Monoclinic Bi8TeSe5 from first principles

This crystal was derived from Bi4Te3 (R-3m) by replacing 83.3% of the Te by Se in an ordered pattern.

The geometry is from PBE+D3(BJ) (VASP, 450 eV cutoff) under symmetry constraints. Single-point runs followed with the hybrid HSE06 (VASP). Values from the machine-learned potential PET-OMAD-S+D3(BJ) follow a separate relaxation.

Computing times, on virtual CPUs of a shared server
Method | k-points | One run
PBE+D3(BJ) (VASP) | 6×3×2 | 5.4 min on 2 CPUs
HSE06 (VASP) | 3×2×1 | 3.3 min on 4 CPUs
PET-OMAD-S+D3(BJ) | n/a | under 1 s on 1 CPU
One run is the wall time to compute the 14-atom cell from scratch, at fixed geometry with those k-points, plus any analysis of its bands, orbitals and charges, which differs between methods.

Spin-orbit coupling is left out of the properties listed below, though the crystal holds Bi and Te.

The crystal is monoclinic (P2/m). Its primitive cell in extended XYZ format, in Å:
14
Lattice="-2.1557 3.7337 0 6.4502 3.724 0.0182 -2.1788 -1.2579 -13.2944" pbc="T T T"
Se 0 0 0
Se 4.309 4.977 -3.482
Se 2.133 1.231 -3.381
Se -2.193 1.223 -9.794
Se 2.138 1.235 -9.896
Te 2.147 3.729 0.009
Bi 4.338 2.504 -1.969
Bi -0.051 2.46 -1.893
Bi -0.066 -0.038 -11.308
Bi 2.167 3.74 -11.384
Bi 4.272 2.466 -7.478
Bi -0.003 2.488 -7.532
Bi 0 0 -5.798
Bi 2.118 3.712 -5.744

Method | Band gap (eV) | Formation energy (eV/atom) | Volume per atom (Å³) | Bulk modulus (GPa)
PBE+D3(BJ) | 0.00 | −0.254 | 30.48 | n/a
HSE06 | 0.26 | n/a | n/a | n/a
PET-OMAD-S+D3(BJ) | n/a | −0.248 | 28.62 | 46

It has no band gap in PBE+D3(BJ). The tight-binding model GFN1-xTB disagrees on the bulk modulus, giving 75 GPa.

At 0 K, PET-OMAD-S+D3(BJ) finds no imaginary vibration in a supercell of 28 atoms. Its PBE+D3(BJ) energy of mixing from Bi4Te3 and Bi4Se3 in the R-3m structure is +11 meV/atom.